Relaxed structures: Al4AsSb3

The As and Sb atoms of Al4AsSb3 were arranged in different patterns on the sites that they share. All patterns used one cell of 16 atoms with 8 of these sites, and the atoms and the lattice relaxed.

Al4AsSb3 (Fmm2), relaxed in HSE06 (VASP):
{"group": "Fmm2", "cell": {"a": 8.551, "b": 8.552, "c": 12.074}, "sites": [["Al", "8c", 0, 0.2367, 0.6202], ["Al", "8d", 0.2367, 0, 0.3798], ["As", "4a", 0, 0, 0.5], ["Sb", "4a", 0, 0, 0], ["Sb", "8b", 0.25, 0.25, 0.25]]}

Al4AsSb3 (Fmm2), relaxed in PBEsol (VASP):
{"group": "Fmm2", "cell": {"a": 8.553, "b": 8.56, "c": 12.061}, "sites": [["Al", "8c", 0, 0.2365, 0.6201], ["Al", "8d", 0.2365, 0, 0.3798], ["As", "4a", 0, 0, 0.5], ["Sb", "4a", 0, 0, 0], ["Sb", "8b", 0.25, 0.25, 0.25]]}

Al4AsSb3 (Fmm2), relaxed in r2SCAN (VASP):
{"group": "Fmm2", "cell": {"a": 8.567, "b": 8.572, "c": 12.088}, "sites": [["Al", "8c", 0, 0.2364, 0.6201], ["Al", "8d", 0.2364, 0, 0.3799], ["As", "4a", 0, 0, 0.5], ["Sb", "4a", 0, 0, 0], ["Sb", "8b", 0.25, 0.25, 0.25]]}

Al4AsSb3 (Pmm2), relaxed in HSE06 (VASP):
{"group": "Pmm2", "cell": {"a": 4.274, "b": 8.557, "c": 6.039}, "sites": [["Al", "1c", 0.5, 0, 0.7669], ["Al", "1d", 0.5, 0.5, 0.7322], ["Al", "2g", 0, 0.2353, 0.2311], ["As", "1a", 0, 0, 0.99], ["Sb", "1b", 0, 0.5, 0.9919], ["Sb", "2h", 0.5, 0.2416, 0.4909]]}

Al4AsSb3 (Pmm2), relaxed in PBEsol (VASP):
{"group": "Pmm2", "cell": {"a": 4.275, "b": 8.565, "c": 6.032}, "sites": [["Al", "1c", 0.5, 0, 0.7674], ["Al", "1d", 0.5, 0.5, 0.732], ["Al", "2g", 0, 0.2352, 0.2308], ["As", "1a", 0, 0, 0.9896], ["Sb", "1b", 0, 0.5, 0.9924], ["Sb", "2h", 0.5, 0.2414, 0.491]]}

Al4AsSb3 (Amm2), relaxed in HSE06 (VASP):
{"group": "Amm2", "cell": {"a": 4.275, "b": 8.557, "c": 12.097}, "sites": [["Al", "2b", 0.5, 0, 0.1204], ["Al", "2b", 0.5, 0, 0.6111], ["Al", "4d", 0, 0.2385, 0.3751], ["As", "2a", 0, 0, 0.4959], ["Sb", "2a", 0, 0, 0.994], ["Sb", "4e", 0.5, 0.2493, 0.7454]]}

Al4AsSb3 (Pc), relaxed in PBEsol (VASP):
{"group": "Pc", "cell": {"a": 7.396, "b": 8.563, "c": 7.391, "beta": 109.3}, "sites": [["Al", "2a", 0.3861, 0.3601, 0.1122], ["Al", "2a", 0.3895, 0.1124, 0.6336], ["Al", "2a", 0.8596, 0.1235, 0.1152], ["Al", "2a", 0.8833, 0.3749, 0.6196], ["As", "2a", 0.5035, 0.1194, 0.9948], ["Sb", "2a", 0.0058, 0.3696, 0.9966], ["Sb", "2a", 0.0058, 0.1209, 0.495], ["Sb", "2a", 0.5038, 0.3719, 0.4955]]}

Al4AsSb3 (Pc), relaxed in r2SCAN (VASP):
{"group": "Pc", "cell": {"a": 7.411, "b": 8.575, "c": 7.406, "beta": 109.33}, "sites": [["Al", "2a", 0.3862, 0.36, 0.1121], ["Al", "2a", 0.3895, 0.1122, 0.6336], ["Al", "2a", 0.8595, 0.1236, 0.1151], ["Al", "2a", 0.8834, 0.3749, 0.6198], ["As", "2a", 0.5037, 0.1195, 0.9949], ["Sb", "2a", 0.0055, 0.1209, 0.495], ["Sb", "2a", 0.0057, 0.3698, 0.9965], ["Sb", "2a", 0.5041, 0.3718, 0.4955]]}
